Trigonal Ge3C from first principles

The starting structure is that of Ge (Fd-3m), with 1/4 of the Ge replaced by C in one ordered arrangement.

How was it computed?
Structure relaxed by PBE in the program Quantum ESPRESSO. Relaxed separately: the machine-learned potential PET-OMat-S.

Computing times, on virtual CPUs of a shared server
Method | k-points | One run
PBE (Quantum ESPRESSO) | 12×12×12 | 1.8 min on 4 CPUs
PET-OMat-S | n/a | under 1 s on 1 CPU
One run is the wall time to compute the 4-atom cell from scratch, at fixed geometry with those k-points, plus any analysis of its bands, orbitals and charges, which differs between methods.

The density of states is a broadened average over interpolated bands, and can be 20% or more from the value at the Fermi level itself. The formation energy's elemental references include diamond-cubic C.

Where are the atoms?
The crystal is trigonal (R3m). Its primitive cell in extended XYZ format, in Å:
4
Lattice="1.8316 1.0575 6.132 -1.8316 1.0575 6.132 0 -2.1149 6.132" pbc="T T T"
C 0 0 16.125
Ge 0 0 18.133
Ge 0 0 6.925
Ge 0 0 9.406

What is known of its stability?
At 0 K, PET-OMat-S finds no imaginary vibration in a supercell of 32 atoms. In PBE it is unstable against its elements.

What does the calculation predict?
Method | Formation energy (eV/atom) | Volume per atom (Å³) | Bulk modulus (GPa) | Density of states at E_F (states/eV per atom)
PBE | 0.560 | 17.81 | n/a | 0.14
PET-OMat-S | 0.549 | 17.63 | 82 | n/a

It has no band gap in PBE.